Cubic Pr2NiTiO6 from first principles

This crystal was built from La2CoTiO6 (Fm-3m) by replacing La by Pr, then replacing Co by Ni.

The geometry is from PBEsol (our DFT code, 420 eV cutoff) under symmetry constraints. Single-point runs followed with PBEsol+U (VASP; U = 4.2 eV on Ti d, U = 4.5 eV on Mn d, U = 5 eV on Co d, U = 6.4 eV on Ni d, U = 7.5 eV on Zn d, U = 6 eV on Pr f). Values from the machine-learned potential PET-OMat-S follow a separate relaxation.

Computing times, on virtual CPUs of a shared Intel Xeon (Granite Rapids) server
Method | k-points | One run
PBEsol (our DFT code) | 7×7×7 | 1.7 min on 1 CPU
PBEsol+U (VASP) | 7×7×7 | not given
r2SCAN (our DFT code) | 7×7×7 | 3 min on 1 CPU
PET-OMat-S | n/a | under 1 s on 1 CPU
One run is the wall time to compute the 10-atom cell from scratch, at fixed geometry with those k-points, plus any analysis of its bands, orbitals and charges, which differs between methods.

A machine-learned potential finds that this structure, once disturbed, distorts and gains at least 104 meV per atom. PBEsol often misses the gap of magnetic compounds like this one. PBEsol: Without U the 4f levels lie too near the Fermi level. PBEsol+U: An open 4f shell can settle in one of several states. The spins were started parallel, and another order may lie lower.

The crystal is cubic (Fm-3m). Its primitive cell in fractional coordinates:
a, b, c = 5.419, 5.419, 5.419 Å; α, β, γ = 60°, 60°, 60°
O 0.2488 0.7512 0.2488
O 0.2488 0.7512 0.7512
O 0.7512 0.2488 0.7512
O 0.7512 0.2488 0.2488
O 0.7512 0.7512 0.2488
O 0.2488 0.2488 0.7512
Ti 0 0 0
Ni 0.5 0.5 0.5
Pr 0.75 0.75 0.75
Pr 0.25 0.25 0.25

Property | Method and value
Formation energy (eV/atom) | PBEsol gives −2.718
Spin moment per atom (μB) | PBEsol gives 0.60, PBEsol+U gives 0.60
Volume per atom (Å³) | PBEsol gives 11.25, PET-OMat-S gives 11.98
Bulk modulus (GPa) | PET-OMat-S gives 172

It has no band gap in PBEsol, and the states at the Fermi level are mainly Pr f.

A sample of this composition has been made, with a cell that fits P21/c (Rudra et al., 2019).

At 0 K, PET-OMat-S finds it unstable, with imaginary vibration at the zone centre (down to 251i cm⁻¹).